Relaxed structures from a DFT study of Mo on C's site in SiC (F-43m)

They can include metastable forms and reference structures, such as a clean host or a free molecule. Learned potentials proposed many of the starting structures, and made any amorphous part.

A periodic cell (C35MoSi36, charge +2), relaxed in r2SCAN:
72
Lattice="0 -4.3567 8.7134 8.7134 0 4.3567 -4.3567 8.7134 0" pbc="T T T"
Si 0.066 0.077 0.073
C -1.181 3.349 1.059
Mo 1.635 1.618 1.633
Si -2.241 4.415 2.187
Si 0.062 6.484 2.187
Si 2.373 -0.389 2.374
Si -0.375 2.364 2.354
C 1.101 3.261 3.241
C 1.054 -1.176 3.348
C -1.187 1.066 3.337
C 3.264 1.089 3.253
C -1.089 5.444 3.272
C 3.272 5.455 3.27
C 1.107 7.62 3.267
Si 6.515 2.181 4.34
Si -0.017 -0.001 4.371
Si 4.378 -0.019 4.358
Si 2.178 2.186 4.388
Si -0.016 4.353 4.362
Si 4.35 4.362 4.353
Si -2.178 6.481 4.421
Si 2.207 6.549 4.359
C 3.276 -1.092 5.442
C 1.076 1.109 5.416
C 5.438 1.095 5.438
C -1.096 3.258 5.443
C 3.273 3.268 5.439
C 1.125 5.427 5.406
C 5.415 5.472 5.441
C -3.277 5.419 5.476
C 3.274 7.646 5.465
Si -0.024 -2.18 6.52
Si 6.514 -0.007 6.529
Si 2.187 0.055 6.48
Si -0.008 2.18 6.535
Si 4.36 2.186 6.532
Si -2.182 4.333 6.538
Si 2.183 4.348 6.532
Si 0.06 6.529 6.48
Si 4.323 6.527 6.539
C 1.061 -1.015 7.53
C -1.007 5.409 7.539
C 5.441 -1.098 7.618
C -1.096 1.083 7.61
C 3.268 1.094 7.613
C -3.254 3.278 7.648
C 1.095 3.256 7.615
C 5.431 3.276 7.631
C 3.255 5.435 7.626
Si 2.364 -1.996 8.335
Si 6.536 -2.183 8.705
Si -0.006 0.018 8.7
Si 4.359 0.005 8.687
Si -2.184 2.161 8.698
Si 2.19 2.183 8.708
Si 0.033 4.344 8.709
Si 4.341 4.355 8.724
Si 6.468 2.183 8.765
C 5.46 -3.28 9.799
C 3.261 -1.112 9.804
C 7.607 -1.092 9.795
C 1.112 1.065 9.785
C 5.402 1.077 9.832
C -1.008 3.176 9.772
C 3.267 3.265 9.813
Si 4.412 -2.189 10.878
Si 2.193 0.044 10.884
Si 6.525 -0.004 10.888
Si 4.353 2.196 10.915
Si 2.202 4.359 10.905
C 7.635 -3.248 12
C 5.432 -1.085 11.977

A periodic cell (C35MoSi36, atomic moments summing to 1.4 μB), relaxed in r2SCAN:
72
Lattice="0 -4.3567 8.7134 8.7134 0 4.3567 -4.3567 8.7134 0" pbc="T T T"
C -1.063 3.249 1.073
Si 0.139 2.038 2.037
Si -2.159 4.335 2.181
Si 2.173 4.379 2.191
Si -0.011 6.525 2.199
Si 2.314 -0.128 2.547
C 1.107 3.245 3.229
C -1.051 1.082 3.25
C -1.093 5.426 3.284
C 3.25 5.457 3.281
C 1.076 7.619 3.276
C 1.065 -1.168 3.398
C 3.352 1.125 3.39
Si 3.983 8.584 4.226
Si -2.149 2.185 4.34
Si 0.001 4.317 4.337
Si -0.018 0.01 4.385
Si 4.41 0.006 4.419
Si 2.182 2.22 4.367
Si 6.511 2.21 4.361
Si 4.339 4.375 4.37
Si -2.174 6.484 4.421
Si 2.117 6.486 4.366
C 1.081 1.136 5.427
C -1.092 3.268 5.445
C 1.056 5.413 5.447
C 3.274 -1.082 5.457
C 5.472 1.107 5.486
C 3.263 3.292 5.467
C -3.295 5.428 5.483
C 5.435 5.443 5.473
C 3.148 7.545 5.482
Si 4.362 -2.167 6.539
Si 2.181 0.07 6.487
Si -0.014 2.195 6.539
Si 4.362 2.204 6.545
Si -2.201 4.353 6.514
Si 2.166 4.367 6.549
Si -0.019 -2.168 6.552
Si 6.535 0.007 6.568
Si 4.35 6.543 6.556
C 1.059 -0.964 7.541
C 5.438 -1.076 7.636
C -1.109 1.115 7.63
C 3.268 1.118 7.618
C -3.305 3.249 7.621
C 1.069 3.275 7.631
C 5.452 3.277 7.633
C -1.092 5.471 7.606
C 3.251 5.453 7.642
Si 2.301 -1.823 8.579
Si 6.523 -2.159 8.724
Si -0.022 0.029 8.714
Si 4.396 0.069 8.71
Si -2.209 2.149 8.739
Si 2.161 2.185 8.714
Si 0.006 4.376 8.72
Si 4.343 4.358 8.719
Mo 1.665 -3.864 9.216
C 5.401 -3.244 9.789
C 7.601 -1.075 9.823
C 3.338 -0.962 9.821
C 1.077 1.098 9.808
C 5.465 1.135 9.803
C -1.083 3.253 9.837
C 3.241 3.273 9.798
Si 2.106 4.357 10.848
Si 4.337 -2.153 10.898
Si 6.516 0.023 10.902
Si 4.335 2.187 10.887
C 7.489 -3.238 11.904
C 5.423 -1.059 11.991

A periodic cell (C35MoSi36, charge -2), relaxed in r2SCAN:
72
Lattice="0 -4.3567 8.7134 8.7134 0 4.3567 -4.3567 8.7134 0" pbc="T T T"
C -1.042 3.23 1.062
Si 0.201 1.972 1.976
Si -2.145 4.322 2.173
Si -0.012 6.523 2.191
Si 2.288 -0.099 2.505
C -1.026 1.07 3.234
C 1.12 3.226 3.208
C -1.086 5.414 3.284
C 3.252 5.454 3.274
C 1.076 7.612 3.274
C 1.085 -1.164 3.415
C 3.352 1.109 3.404
Si -2.131 2.17 4.331
Si 6.513 2.201 4.349
Si 0.009 4.301 4.328
Si 4.035 8.609 4.259
Si -0.005 -0.001 4.39
Si 4.41 0.001 4.419
Si 2.191 2.21 4.363
Si 4.342 4.372 4.364
Si -2.167 6.483 4.424
Si 2.12 6.487 4.36
C 1.087 1.134 5.424
C -1.086 3.259 5.439
C 1.063 5.4 5.431
C 3.283 -1.085 5.459
C 5.479 1.104 5.482
C 3.264 3.29 5.466
C -3.297 5.425 5.472
C 5.434 5.424 5.475
C 3.133 7.544 5.465
Si 2.189 0.071 6.489
Si -0.015 2.19 6.54
Si 4.369 2.2 6.538
Si -2.209 4.36 6.509
Si 2.168 4.372 6.546
Si 0.013 6.534 6.536
Si 4.373 6.577 6.534
Si 0.001 -2.191 6.584
Si 6.545 0.001 6.558
C 1.074 -0.948 7.544
C 5.449 -1.076 7.633
C -1.113 1.115 7.63
C 3.276 1.12 7.612
C -3.312 3.223 7.59
C 1.068 3.274 7.629
C 5.463 3.268 7.631
C -1.066 5.479 7.578
C 3.261 5.46 7.629
Si 2.275 -1.868 8.601
Si 6.533 -2.163 8.726
Si -0.014 0.033 8.707
Si 4.397 0.064 8.702
Si 2.16 2.182 8.71
Si 0.002 4.391 8.732
Si 4.349 4.36 8.712
Si -2.224 2.152 8.751
Mo 1.754 -3.952 9.128
C 5.413 -3.242 9.789
C 7.613 -1.086 9.832
C 3.335 -0.952 9.802
C 1.083 1.093 9.808
C 5.475 1.124 9.791
C -1.056 3.227 9.847
C 3.241 3.27 9.787
Si 4.309 -2.172 10.878
Si 2.184 0.019 10.894
Si 6.518 0.018 10.899
Si 4.348 2.185 10.878
Si 2.107 4.353 10.85
C 7.479 -3.257 11.91
C 5.416 -1.068 11.981

A periodic cell (C35MoSi36, charge -2, atomic moments summing to 1 μB), relaxed in r2SCAN:
72
Lattice="0 -4.3567 8.7134 8.7134 0 4.3567 -4.3567 8.7134 0" pbc="T T T"
C -1.051 3.24 1.067
Si 0.17 1.995 2
Si -2.148 4.329 2.173
Si 2.184 4.377 2.188
Si -0.009 6.52 2.19
Si 2.308 -0.069 2.489
C -1.034 1.074 3.243
C 1.117 3.231 3.219
C -1.087 5.42 3.279
C 3.258 5.452 3.276
C 1.076 7.611 3.272
C 1.088 -1.151 3.378
C 3.363 1.115 3.406
Si 3.956 8.571 4.232
Si -2.133 2.175 4.331
Si 0.009 4.309 4.327
Si -0.003 0.003 4.38
Si 4.417 0.001 4.421
Si 2.193 2.209 4.368
Si 6.519 2.203 4.352
Si 4.347 4.371 4.362
Si -2.165 6.491 4.408
Si 2.112 6.47 4.356
C 1.09 1.126 5.433
C -1.084 3.259 5.437
C 1.056 5.397 5.44
C 3.284 -1.091 5.459
C 5.486 1.1 5.483
C 3.272 3.288 5.464
C -3.29 5.43 5.468
C 5.44 5.434 5.467
C 3.127 7.518 5.478
Si 2.192 0.055 6.496
Si -0.008 2.19 6.539
Si 4.372 2.197 6.539
Si -2.192 4.355 6.502
Si 2.173 4.365 6.547
Si 0.012 6.532 6.543
Si 4.361 6.551 6.545
Si -0.007 -2.179 6.559
Si 6.546 0 6.566
C 5.448 -1.079 7.634
C 1.08 -0.983 7.558
C -1.102 1.108 7.625
C 3.278 1.114 7.612
C -3.307 3.238 7.605
C 1.079 3.272 7.63
C 5.464 3.269 7.627
C -1.078 5.46 7.594
C 3.263 5.452 7.634
Si 2.316 -1.858 8.628
Si 6.53 -2.164 8.719
Si -0.011 0.022 8.711
Si 4.406 0.07 8.704
Si -2.203 2.149 8.738
Si 2.17 2.182 8.706
Si -0.001 4.376 8.721
Si 4.35 4.354 8.709
Mo 1.643 -3.898 9.148
C 5.402 -3.247 9.782
C 7.615 -1.084 9.821
C 3.357 -0.942 9.82
C 1.088 1.093 9.805
C 5.478 1.132 9.797
C -1.07 3.236 9.827
C 3.247 3.269 9.789
Si 2.104 4.351 10.84
Si 4.328 -2.164 10.891
Si 6.525 0.016 10.897
Si 4.343 2.184 10.881
C 7.482 -3.247 11.889
C 5.429 -1.067 11.985

A periodic cell (C35MoSi36, charge -1, atomic moments summing to 0.7 μB), relaxed in r2SCAN:
72
Lattice="0 -4.3567 8.7134 8.7134 0 4.3567 -4.3567 8.7134 0" pbc="T T T"
C -1.055 3.243 1.073
Si 0.166 2.007 2.01
Si -2.153 4.331 2.181
Si 2.175 4.38 2.191
Si -0.016 6.53 2.196
Si 2.329 -0.06 2.521
C -1.04 1.08 3.246
C 1.112 3.238 3.226
C -1.091 5.426 3.285
C 3.246 5.459 3.281
C 1.071 7.619 3.281
C 1.086 -1.142 3.383
C 3.367 1.133 3.426
Si 3.961 8.593 4.207
Si -2.142 2.18 4.338
Si 0.001 4.314 4.336
Si -0.007 0.011 4.386
Si 4.413 0.006 4.435
Si 2.187 2.221 4.379
Si 6.509 2.213 4.357
Si 4.338 4.379 4.37
Si -2.171 6.496 4.414
Si 2.114 6.487 4.368
C 1.084 1.133 5.437
C -1.095 3.266 5.446
C 1.052 5.41 5.446
C 3.276 -1.082 5.465
C 5.48 1.11 5.491
C 3.264 3.299 5.475
C -3.298 5.437 5.473
C 5.435 5.438 5.477
C 3.14 7.545 5.476
Si 4.356 -2.175 6.547
Si 2.182 0.062 6.502
Si -0.016 2.196 6.542
Si 4.364 2.204 6.547
Si -2.207 4.365 6.511
Si 4.359 6.562 6.549
Si -0.013 -2.174 6.567
Si 6.541 0.009 6.568
Si 2.164 4.374 6.553
C 5.439 -1.072 7.637
C 1.073 -0.978 7.564
C -1.108 1.114 7.63
C 3.269 1.12 7.619
C -3.323 3.235 7.601
C 1.065 3.279 7.633
C 5.455 3.276 7.636
C -1.089 5.468 7.6
C 3.254 5.463 7.638
Si 2.286 -1.882 8.64
Si 6.523 -2.157 8.727
Si -0.017 0.028 8.716
Si 4.391 0.07 8.709
Si -2.211 2.146 8.743
Si 2.156 2.185 8.711
Si -0.01 4.388 8.726
Si 4.342 4.364 8.716
Mo 1.657 -3.947 9.171
C 5.393 -3.236 9.785
C 7.609 -1.075 9.825
C 3.336 -0.948 9.819
C 1.076 1.099 9.812
C 5.466 1.133 9.798
C -1.071 3.247 9.841
C 3.235 3.276 9.79
Si 2.091 4.36 10.841
Si 4.32 -2.156 10.895
Si 6.518 0.025 10.9
Si 4.331 2.185 10.88
C 7.46 -3.235 11.887
C 5.42 -1.055 11.989

A periodic cell (C35MoSi36, charge +1, atomic moments summing to 0.7 μB), relaxed in r2SCAN:
72
Lattice="0 -4.3567 8.7134 8.7134 0 4.3567 -4.3567 8.7134 0" pbc="T T T"
C -1.07 3.257 1.076
Si 0.104 2.084 2.074
Si -2.162 4.34 2.182
Si 2.17 4.38 2.195
Si -0.004 6.522 2.201
Si 2.382 -0.115 2.562
C 1.106 3.253 3.245
C -1.057 1.084 3.256
C -1.09 5.432 3.28
C 3.248 5.455 3.282
C 1.08 7.622 3.279
C 1.075 -1.143 3.357
C 3.374 1.14 3.405
Si 3.942 8.554 4.145
Si -2.157 2.189 4.343
Si 0 4.328 4.346
Si -0.011 0.018 4.379
Si 4.423 0.005 4.433
Si 2.185 2.223 4.379
Si 6.513 2.215 4.362
Si 4.342 4.373 4.368
Si -2.17 6.491 4.407
Si 2.121 6.484 4.37
C 1.084 1.129 5.433
C -1.094 3.27 5.445
C 3.271 -1.085 5.462
C 5.481 1.109 5.489
C 3.268 3.295 5.469
C -3.293 5.437 5.471
C 1.05 5.424 5.467
C 5.44 5.443 5.466
C 3.18 7.557 5.479
Si -0.019 -2.162 6.534
Si 2.18 0.061 6.497
Si -0.01 2.195 6.537
Si 4.364 2.203 6.547
Si -2.206 4.349 6.503
Si 4.346 -2.169 6.554
Si 6.539 0.011 6.569
Si 2.172 4.367 6.552
Si 4.356 6.528 6.553
C 5.434 -1.081 7.635
C 1.061 -0.993 7.559
C -1.102 1.112 7.626
C 3.268 1.111 7.62
C -3.308 3.248 7.613
C 1.075 3.275 7.628
C 5.452 3.278 7.633
C -1.128 5.438 7.641
C 3.256 5.457 7.64
Si 2.298 -1.85 8.609
Si 6.526 -2.159 8.72
Si -0.022 0.027 8.717
Si 4.393 0.064 8.711
Si -2.202 2.141 8.728
Si 2.163 2.182 8.709
Si 0.012 4.365 8.714
Si 4.343 4.357 8.714
Mo 1.589 -3.89 9.257
C 5.397 -3.242 9.78
C 7.608 -1.07 9.812
C 3.332 -0.976 9.827
C 1.077 1.099 9.806
C 5.461 1.13 9.802
C -1.087 3.265 9.822
C 3.24 3.273 9.792
Si 2.099 4.359 10.831
Si 4.354 -2.148 10.903
Si 6.523 0.023 10.898
Si 4.326 2.175 10.874
C 7.483 -3.223 11.881
C 5.432 -1.055 11.989

A periodic cell (C35MoSi36, charge +3, atomic moments summing to 0.7 μB), relaxed in r2SCAN:
72
Lattice="0 -4.3567 8.7134 8.7134 0 4.3567 -4.3567 8.7134 0" pbc="T T T"
Si 0.066 0.075 0.071
C -1.18 3.343 1.055
Mo 1.747 1.742 1.744
Si -2.242 4.41 2.187
Si 0.056 6.488 2.189
Si 2.328 -0.4 2.33
Si -0.393 2.329 2.319
C 3.255 1.088 3.246
C 1.101 3.259 3.237
C 1.051 -1.177 3.341
C -1.185 1.061 3.333
C -1.09 5.442 3.269
C 3.277 5.46 3.274
C 1.106 7.621 3.265
Si 6.513 2.177 4.339
Si -0.018 -0.006 4.373
Si 4.378 -0.032 4.361
Si 2.177 2.186 4.425
Si -0.029 4.359 4.368
Si 4.352 4.36 4.354
Si -2.179 6.481 4.416
Si 2.205 6.553 4.36
C 3.271 -1.094 5.441
C 1.073 1.104 5.423
C 5.432 1.092 5.432
C -1.096 3.256 5.442
C 3.275 3.27 5.444
C 1.124 5.425 5.404
C 5.416 5.466 5.438
C -3.278 5.42 5.471
C 3.283 7.653 5.467
Si -0.026 -2.182 6.513
Si 2.187 0.049 6.484
Si 6.508 -0.011 6.527
Si -0.009 2.18 6.539
Si 4.361 2.182 6.535
Si -2.184 4.331 6.53
Si 2.18 4.349 6.535
Si 0.054 6.529 6.481
Si 4.321 6.517 6.537
C 1.058 -1.023 7.532
C -1.012 5.406 7.543
C 5.44 -1.101 7.618
C -1.096 1.081 7.609
C 3.265 1.092 7.613
C 1.094 3.257 7.614
C 5.432 3.273 7.629
C 3.254 5.433 7.624
C -3.25 3.286 7.655
Si 2.325 -2.036 8.325
Si 6.54 -2.184 8.701
Si -0.007 0.019 8.698
Si 4.365 0.011 8.676
Si -2.185 2.153 8.695
Si 2.19 2.188 8.706
Si 0.036 4.341 8.708
Si 4.341 4.353 8.721
Si 6.468 2.185 8.76
C 5.468 -3.283 9.799
C 3.256 -1.114 9.804
C 7.606 -1.093 9.793
C 1.107 1.075 9.781
C 5.402 1.073 9.832
C -1.016 3.177 9.77
C 3.269 3.265 9.813
Si 4.446 -2.189 10.878
Si 6.53 -0.004 10.885
Si 2.193 0.081 10.884
Si 4.356 2.201 10.912
Si 2.209 4.355 10.907
C 7.644 -3.247 12.007
C 5.436 -1.083 11.978

A periodic cell (C35MoSi36, charge +4), relaxed in r2SCAN:
72
Lattice="0 -4.3567 8.7134 8.7134 0 4.3567 -4.3567 8.7134 0" pbc="T T T"
Si 0.006 0.009 0.006
C -1.173 3.328 1.057
Mo 1.894 1.891 1.898
Si 2.235 -0.367 2.242
Si -0.365 2.24 2.234
Si -2.233 4.395 2.187
Si 0.035 6.499 2.188
C 1.108 3.269 3.247
C 1.052 -1.174 3.327
C -1.178 1.058 3.32
C 3.261 1.101 3.253
C -1.094 5.439 3.263
C 3.289 5.474 3.286
C 1.1 7.619 3.261
Si 6.512 2.176 4.342
Si -0.016 -0.009 4.367
Si 4.38 -0.05 4.368
Si -0.048 4.373 4.378
Si 4.359 4.364 4.362
Si -2.181 6.486 4.401
Si 2.192 6.551 4.362
Si 2.187 2.194 4.498
C 3.263 -1.097 5.437
C 1.072 1.097 5.436
C 5.427 1.09 5.428
C -1.092 3.251 5.442
C 1.117 5.426 5.412
C 5.423 5.46 5.441
C 3.284 3.285 5.465
C -3.278 5.421 5.46
C 3.28 7.647 5.472
Si -0.024 -2.18 6.497
Si 2.185 0.031 6.497
Si 6.499 -0.016 6.528
Si -0.01 2.18 6.546
Si 4.366 2.18 6.543
Si -2.183 4.332 6.515
Si 2.174 4.357 6.548
Si 0.033 6.528 6.488
Si 4.323 6.504 6.539
C 1.056 -1.039 7.538
C -1.028 5.406 7.55
C 5.436 -1.105 7.618
C -1.092 1.079 7.61
C 3.259 1.09 7.613
C -3.241 3.28 7.647
C 1.091 3.26 7.616
C 5.436 3.27 7.628
C 3.254 5.435 7.626
Si 2.239 -2.12 8.354
Si 6.544 -2.182 8.696
Si -0.008 0.012 8.696
Si 4.373 0.021 8.66
Si -2.181 2.141 8.694
Si 2.187 2.192 8.702
Si 6.479 2.184 8.744
Si 0.028 4.339 8.707
Si 4.343 4.351 8.716
C 5.473 -3.283 9.795
C 3.258 -1.106 9.809
C 7.606 -1.092 9.787
C 1.096 1.087 9.78
C 5.411 1.07 9.825
C -1.033 3.185 9.772
C 3.27 3.263 9.807
Si 4.508 -2.177 10.886
Si 6.542 0.002 10.879
Si 2.199 0.151 10.89
Si 4.358 2.199 10.897
Si 2.205 4.342 10.898
C 7.641 -3.244 11.998
C 5.453 -1.069 11.985

A periodic cell (C71MoSi72, charge +2), relaxed in r2SCAN:
144
Lattice="-8.7134 -6.535 6.535 -8.7134 -6.535 -6.535 8.7134 -6.535 6.535" pbc="T T T"
C -9.783 -7.603 -5.423
Si -6.351 -6.91 -4.168
C -5.458 -5.438 -3.274
C -7.654 -7.711 -3.186
Si -10.89 -8.712 -2.18
Si -4.346 -6.558 -2.162
Si -6.532 -8.775 -2.114
Si -8.723 -6.543 -2.146
C -9.81 -11.982 -1.085
C -11.978 -9.803 -1.091
C -7.633 -9.832 -1.06
C -3.277 -9.801 -1.093
C -9.809 -7.631 -1.079
C -5.452 -7.628 -1.082
C -3.277 -5.438 -1.097
Si -8.721 -13.067 0.004
Si -10.884 -10.887 0.001
Si -6.535 -10.907 0.014
Si -2.201 -10.892 -0.014
Si -8.716 -8.721 0.013
Si -4.361 -8.717 0.005
Si -0.009 -8.684 -0.007
Si -6.537 -6.54 0.014
Si -2.184 -6.528 -0.005
Si -4.355 -4.35 0.006
Si -2.16 -2.161 0.005
Si 0.075 -12.995 0.076
C -9.809 -14.157 1.089
C -11.977 -11.984 1.088
C -7.629 -11.982 1.09
C -3.267 -11.98 1.092
C -9.807 -9.802 1.099
C -5.446 -9.808 1.09
C -1.178 -9.723 1.062
C -7.624 -7.63 1.093
C -3.296 -7.597 1.08
C 1.081 -7.616 1.086
C -5.455 -5.434 1.089
C -1.087 -5.444 1.077
C -3.259 -3.26 1.084
C 1.089 -3.268 1.095
Mo 1.633 -11.434 1.643
Si -10.884 -13.071 2.185
Si -6.536 -13.058 2.165
Si -2.201 -13.086 2.18
Si -13.015 -10.892 2.18
Si -8.713 -10.888 2.184
Si -4.361 -10.892 2.18
Si -10.885 -8.708 2.188
Si -6.535 -8.721 2.178
Si -2.241 -8.653 2.188
Si 2.173 -8.656 2.178
Si -8.71 -6.542 2.183
Si -4.372 -6.522 2.172
Si -0.009 -6.523 2.178
Si -2.169 -4.355 2.162
Si 2.171 -4.361 2.186
Si -0.017 -2.2 2.181
Si -0.378 -10.707 2.365
C -7.634 -14.131 3.24
C -3.246 -5.45 3.238
C -11.978 -14.163 3.269
C -3.277 -14.166 3.271
C -9.807 -11.974 3.271
C -5.446 -11.983 3.264
C -1.178 -12.009 3.349
C -11.979 -9.796 3.277
C -7.623 -9.799 3.274
C -3.278 -9.797 3.276
C 1.093 -9.812 3.26
C -9.796 -7.621 3.279
C -5.446 -7.628 3.259
C -1.096 -7.618 3.266
C 3.268 -7.621 3.276
C 1.082 -5.446 3.273
C -1.096 -3.277 3.272
C 3.269 -3.278 3.277
Si -6.532 -15.188 4.296
Si -6.537 -6.55 4.335
Si -4.3 -4.346 4.297
Si -10.89 -15.253 4.361
Si -8.716 -13.059 4.352
Si -4.361 -13.068 4.355
Si -10.884 -10.884 4.363
Si -6.535 -10.895 4.351
Si -2.241 -10.885 4.42
Si 2.173 -10.893 4.416
Si -8.704 -8.7 4.372
Si -4.369 -8.711 4.361
Si -0.028 -8.7 4.372
Si 4.362 -8.706 4.365
Si -2.18 -6.529 4.359
Si 2.172 -6.53 4.362
Si -0.008 -4.363 4.364
Si 4.358 -4.37 4.362
C -7.654 -16.259 5.36
C -9.808 -14.151 5.44
C -5.452 -14.155 5.443
C -7.624 -11.979 5.443
C -5.447 -9.812 5.445
C -3.266 -7.628 5.443
C 1.083 -7.63 5.442
C -5.37 -5.472 5.36
C 3.266 -5.452 5.45
C -9.782 -18.494 5.468
C -3.296 -11.992 5.475
C 1.082 -11.986 5.456
C -9.796 -9.793 5.452
C -1.096 -9.806 5.454
C 3.268 -9.795 5.45
C -7.603 -7.605 5.467
C 5.455 -7.62 5.452
Si -6.354 -17.243 6.163
Si -4.347 -15.235 6.514
Si -6.538 -13.058 6.531
Si -2.185 -13.077 6.544
Si -8.709 -10.889 6.531
Si -4.372 -10.899 6.549
Si -0.009 -10.894 6.549
Si -6.538 -8.736 6.523
Si -2.18 -8.713 6.542
Si 2.172 -8.709 6.541
Si -4.331 -6.54 6.531
Si 4.358 -6.537 6.535
C -5.459 -16.348 7.634
C -3.278 -14.169 7.633
C -5.454 -11.984 7.637
C -1.087 -11.995 7.629
C -3.246 -9.834 7.621
C 1.081 -9.799 7.625
C -5.369 -7.711 7.599
C 3.266 -7.622 7.62
Si -4.355 -13.066 8.722
Si -2.17 -10.91 8.717
Si 2.171 -10.886 8.711
Si -4.3 -8.775 8.727
Si -0.007 -8.708 8.709
Si 4.358 -8.71 8.702
C -3.259 -11.987 9.813
C 1.089 -11.979 9.804
C -1.097 -9.8 9.795
C 3.269 -9.796 9.793
Si -2.161 -13.066 10.911
Si -0.016 -10.891 10.87

A periodic cell (C71MoSi72, atomic moments summing to 1.3 μB), relaxed in r2SCAN:
144
Lattice="-8.7134 -6.535 6.535 -8.7134 -6.535 -6.535 8.7134 -6.535 6.535" pbc="T T T"
Si -8.713 -8.709 -4.349
Si -6.395 -6.669 -4.004
C -9.799 -9.802 -3.26
C -5.444 -9.81 -3.254
C -7.637 -7.71 -3.147
C -5.354 -5.428 -3.146
Si -13.058 -10.872 -2.185
Si -8.712 -10.896 -2.169
Si -4.354 -10.893 -2.173
Si -10.882 -8.706 -2.177
Si -8.718 -6.54 -2.155
Si -6.526 -8.768 -2.111
Si -4.298 -6.545 -2.112
C -5.439 -11.979 -1.079
C -11.968 -9.789 -1.09
C -7.625 -9.834 -1.05
C -3.274 -9.793 -1.087
C -9.803 -7.623 -1.073
C -5.435 -7.634 -1.064
C -3.237 -5.444 -1.048
Si -13.029 -13.06 0.011
Si -4.351 -13.069 0.003
Si -10.887 -10.888 -0.002
Si -6.53 -10.904 0.02
Si -2.191 -10.878 -0.004
Si -8.715 -8.719 0.011
Si -4.347 -8.715 0.019
Si -0.006 -8.692 -0.005
Si -6.536 -6.54 0.009
Si -2.16 -6.533 0.024
Si -4.367 -4.371 0.013
Si -0.004 -4.359 0.005
Si -2.235 -2.233 -0.005
Mo -15.734 -12.582 0.487
C -14.135 -14.179 1.112
C -5.439 -14.15 1.093
C -11.975 -11.972 1.098
C -7.626 -11.983 1.088
C -3.263 -11.98 1.092
C -9.807 -9.805 1.092
C -5.44 -9.805 1.1
C -1.046 -9.837 1.064
C -7.626 -7.627 1.097
C -3.246 -7.635 1.102
C 1.096 -7.617 1.089
C -5.45 -5.459 1.099
C -1.075 -5.445 1.107
C -3.294 -3.297 1.1
C 1.083 -3.27 1.101
C -1.2 -1.173 1.109
Si 0.158 -11.041 2.032
Si -13.058 -15.256 2.199
Si -8.713 -15.239 2.175
Si -4.355 -15.245 2.178
Si -10.888 -13.072 2.182
Si -6.53 -13.052 2.167
Si -2.189 -13.075 2.193
Si -13.072 -10.889 2.182
Si -8.717 -10.895 2.176
Si -4.346 -10.889 2.182
Si -10.895 -8.712 2.175
Si -6.536 -8.717 2.182
Si -2.137 -8.745 2.17
Si 2.19 -8.691 2.19
Si -4.345 -6.542 2.183
Si 0.013 -6.535 2.187
Si -2.175 -4.359 2.186
Si 2.181 -4.359 2.187
C -7.626 -14.121 3.237
C -1.047 -12.007 3.236
C 1.124 -9.835 3.235
C -9.799 -16.332 3.268
C -5.444 -16.325 3.262
C -11.967 -14.161 3.281
C -3.274 -14.158 3.277
C -9.808 -11.979 3.267
C -5.441 -11.971 3.267
C -11.982 -9.8 3.271
C -7.631 -9.804 3.266
C -3.247 -9.808 3.264
C -9.812 -7.623 3.258
C -5.44 -7.63 3.272
C -1.072 -7.636 3.264
C 3.271 -7.608 3.274
C -3.261 -5.447 3.272
C 1.096 -5.445 3.278
Si -6.526 -15.182 4.303
Si -2.137 -10.902 4.327
Si -8.733 -8.721 4.35
Si 0.024 -8.742 4.329
Si -6.544 -6.524 4.321
Si -8.714 -17.421 4.362
Si -10.882 -15.248 4.365
Si -8.715 -13.06 4.353
Si -4.347 -13.053 4.355
Si -10.895 -10.896 4.36
Si -6.537 -10.888 4.353
Si 2.19 -10.88 4.378
Si -4.344 -8.718 4.353
Si 4.348 -8.715 4.356
Si -2.169 -6.544 4.351
Si 2.185 -6.531 4.368
C -7.639 -16.218 5.361
C -9.804 -14.144 5.448
C -5.435 -14.136 5.436
C -7.627 -11.974 5.443
C -3.247 -11.969 5.435
C -9.811 -9.812 5.447
C -5.441 -9.8 5.442
C -1.072 -9.807 5.435
C -7.645 -7.644 5.425
C -3.263 -7.628 5.442
C 1.095 -7.633 5.44
C 5.435 -7.632 5.439
C -1.091 -5.452 5.446
C -5.423 -5.424 5.425
C 1.096 -11.981 5.454
C 3.272 -9.796 5.463
Si -6.399 -17.077 6.402
Si 8.37 -6.667 6.401
Si -4.3 -15.183 6.525
Si -6.536 -13.061 6.529
Si -2.161 -13.047 6.537
Si -4.345 -10.888 6.529
Si 0.012 -10.884 6.535
Si -6.543 -8.751 6.548
Si -2.17 -8.72 6.527
Si 2.185 -8.704 6.541
Si 0.003 -6.541 6.529
C -5.356 -16.219 7.642
C -3.238 -14.12 7.626
C -5.451 -11.972 7.612
C -1.076 -11.964 7.625
C -3.262 -9.8 7.624
C 1.096 -9.793 7.627
C -1.091 -7.625 7.618
Si -4.367 -13.058 8.698
Si -0.005 -13.066 8.712
Si -2.175 -10.885 8.712
Si 2.181 -10.885 8.713
C -3.295 -11.971 9.773
C 1.082 -11.971 9.802
Si -2.237 -13.075 10.837
C -1.203 -11.96 11.896
